Relaxed structures: ZrGeSi2O8

Biaxial strain was applied to ZrGeSi2O8 in the (100) plane. Positive strain is tensile. Indices refer to the conventional cell of the ordered crystal (C2). The atoms and the rest of the lattice relaxed, so that the only stress is the imposed one.

ZrGeSi2O8 (C2), relaxed in PBEsol (GPAW):
{"group": "C2", "cell": {"a": 7.427, "b": 7.396, "c": 7.379, "beta": 91.05}, "sites": [["Ge", "2a", 0, 0.1913, 0], ["O", "4c", 0.0584, 0.672, 0.7162], ["O", "4c", 0.0633, 0.3225, 0.8128], ["O", "4c", 0.1796, 0.0455, 0.0582], ["O", "4c", 0.1982, 0.9583, 0.4165], ["Si", "4c", 0.1879, 0.5006, 0.7668], ["Zr", "2b", 0, 0.8108, 0.5]]}

ZrGeSi2O8 (C2), -1.5% biaxial strain in the (100) plane, relaxed in PBEsol (GPAW):
{"group": "C2", "cell": {"a": 7.409, "b": 7.285, "c": 7.268, "beta": 91.14}, "sites": [["Ge", "2a", 0, 0.1861, 0], ["O", "4c", 0.0535, 0.6761, 0.7214], ["O", "4c", 0.0589, 0.3185, 0.8078], ["O", "4c", 0.1819, 0.039, 0.0554], ["O", "4c", 0.2028, 0.9646, 0.4219], ["Si", "4c", 0.1838, 0.5006, 0.7661], ["Zr", "2b", 0, 0.8162, 0.5]]}

ZrGeSi2O8 (C2), -3% biaxial strain in the (100) plane, relaxed in PBEsol (GPAW):
{"group": "C2", "cell": {"a": 7.4, "b": 7.174, "c": 7.157, "beta": 91.25}, "sites": [["Ge", "2a", 0, 0.181, 0], ["O", "4c", 0.0492, 0.6799, 0.7262], ["O", "4c", 0.055, 0.3146, 0.8029], ["O", "4c", 0.184, 0.0328, 0.0529], ["O", "4c", 0.2071, 0.9705, 0.427], ["Si", "4c", 0.18, 0.5006, 0.7653], ["Zr", "2b", 0, 0.8218, 0.5]]}

ZrGeSi2O8 (C2), -4.5% biaxial strain in the (100) plane, relaxed in PBEsol (GPAW):
{"group": "C2", "cell": {"a": 7.401, "b": 7.063, "c": 7.047, "beta": 91.4}, "sites": [["Ge", "2a", 0, 0.176, 0], ["O", "4c", 0.0456, 0.6836, 0.7307], ["O", "4c", 0.0514, 0.3109, 0.7983], ["O", "4c", 0.1859, 0.0269, 0.0505], ["O", "4c", 0.2109, 0.9762, 0.4316], ["Si", "4c", 0.1766, 0.5006, 0.7646], ["Zr", "2b", 0, 0.8275, 0.5]]}

ZrGeSi2O8 (C2), -4.5% biaxial strain in the (100) plane, other dimensions held, relaxed in PBEsol (GPAW):
{"group": "C2", "cell": {"a": 7.427, "b": 7.063, "c": 7.047, "beta": 91.01}, "sites": [["Ge", "2a", 0, 0.1759, 0], ["O", "4c", 0.0466, 0.6833, 0.7309], ["O", "4c", 0.0532, 0.3111, 0.7988], ["O", "4c", 0.1852, 0.0275, 0.0511], ["O", "4c", 0.2096, 0.9761, 0.4317], ["Si", "4c", 0.1778, 0.5009, 0.7649], ["Zr", "2b", 0, 0.8263, 0.5]]}
